Relaxed structures: RbMo3Te3

Films of RbMo3Te3 with (0001) faces were cut to different thicknesses. Each has the bulk's composition, and bare surfaces. Indices refer to the conventional cell of the ordered crystal (P63/m). The in-plane lattice was held at the bulk's, and all atoms relaxed.

The (0001) surface of RbMo3Te3 (P63/m), 4.6 Å film, relaxed in PBEsol (GPAW):
14
Lattice="9.8039 0 0 -4.902 8.4905 0 0 0 15.2853" pbc="T T F"
Te 1.399 2.779 6.425
Te -3.194 5.89 6.425
Te 1.796 8.312 6.425
Mo 1.485 0.083 6.592
Mo 8.99 1.245 6.592
Mo 4.231 7.163 6.592
Rb 4.902 2.83 7.226
Rb 0 5.66 8.06
Mo 0.671 1.328 8.693
Mo -4.088 7.246 8.693
Mo 3.417 8.408 8.693
Te 3.106 0.178 8.86
Te 8.096 2.601 8.86
Te 3.503 5.711 8.86

The (0001) surface of RbMo3Te3 (P63/m), 6.9 Å film, relaxed in PBEsol (GPAW):
21
Lattice="9.8039 0 0 -4.902 8.4905 0 0 0 17.5705" pbc="T T F"
Rb 4.902 2.83 6.415
Te 1.201 2.915 6.395
Te -2.978 5.992 6.395
Te 1.776 8.073 6.395
Mo 1.4 0.181 6.582
Mo 8.947 1.122 6.582
Mo 4.359 7.187 6.582
Te 3.161 0.434 8.785
Mo 0.61 1.481 8.785
Te 7.847 2.521 8.785
Te 3.698 5.536 8.785
Rb 0 5.66 8.785
Mo -3.924 7.222 8.785
Mo 3.315 8.278 8.785
Mo 1.4 0.181 10.988
Mo 8.947 1.122 10.988
Mo 4.359 7.187 10.988
Rb 4.902 2.83 11.156
Te 1.201 2.915 11.175
Te -2.978 5.992 11.175
Te 1.776 8.073 11.175

The (0001) surface of RbMo3Te3 (P63/m), 9.1 Å film, relaxed in PBEsol (GPAW):
28
Lattice="9.8039 0 0 -4.902 8.4905 0 0 0 19.8558" pbc="T T F"
Rb 4.902 2.83 6.394
Te 1.203 2.914 6.405
Te -2.98 5.991 6.405
Te 1.776 8.075 6.405
Mo 1.387 0.169 6.56
Mo 8.964 1.116 6.56
Mo 4.355 7.205 6.56
Rb 0 5.66 8.476
Te 3.17 0.494 8.782
Mo 0.564 1.464 8.798
Te 7.791 2.499 8.782
Te 3.744 5.498 8.782
Mo -3.916 7.27 8.798
Mo 3.352 8.247 8.798
Mo 1.55 0.243 11.057
Mo 8.818 1.221 11.057
Te 1.158 2.992 11.074
Te -2.889 5.992 11.074
Mo 4.338 7.026 11.057
Te 1.732 7.997 11.074
Rb 4.902 2.83 11.38
Mo 0.547 1.285 13.296
Mo -4.062 7.374 13.296
Mo 3.515 8.322 13.296
Te 3.126 0.415 13.45
Te 7.882 2.499 13.45
Te 3.699 5.576 13.45
Rb 0 5.66 13.462

The (0001) surface of RbMo3Te3 (P63/m), 11.4 Å film, relaxed in PBEsol (GPAW):
35
Lattice="9.8039 0 0 -4.902 8.4905 0 0 0 22.141" pbc="T T F"
Rb 4.902 2.83 6.409
Te 1.2 2.909 6.398
Te -2.982 5.997 6.398
Te 1.783 8.075 6.398
Mo 1.406 0.181 6.587
Mo 8.944 1.127 6.587
Mo 4.356 7.182 6.587
Rb 0 5.66 8.518
Te 3.174 0.455 8.793
Mo 0.585 1.456 8.773
Te 7.823 2.521 8.793
Te 3.709 5.515 8.793
Mo -3.934 7.256 8.773
Mo 3.349 8.269 8.773
Mo 1.506 0.229 11.071
Mo 8.853 1.189 11.071
Rb 4.902 2.83 11.071
Te 1.174 3.019 11.071
Te -2.874 5.964 11.071
Mo 4.347 7.072 11.071
Te 1.7 7.998 11.071
Te 3.174 0.455 13.348
Te 7.823 2.521 13.348
Te 3.709 5.515 13.348
Mo 0.585 1.456 13.368
Mo -3.934 7.256 13.368
Mo 3.349 8.269 13.368
Rb 0 5.66 13.623
Mo 1.406 0.181 15.554
Mo 8.944 1.127 15.554
Mo 4.356 7.182 15.554
Rb 4.902 2.83 15.732
Te 1.2 2.909 15.743
Te -2.982 5.997 15.743
Te 1.783 8.075 15.743
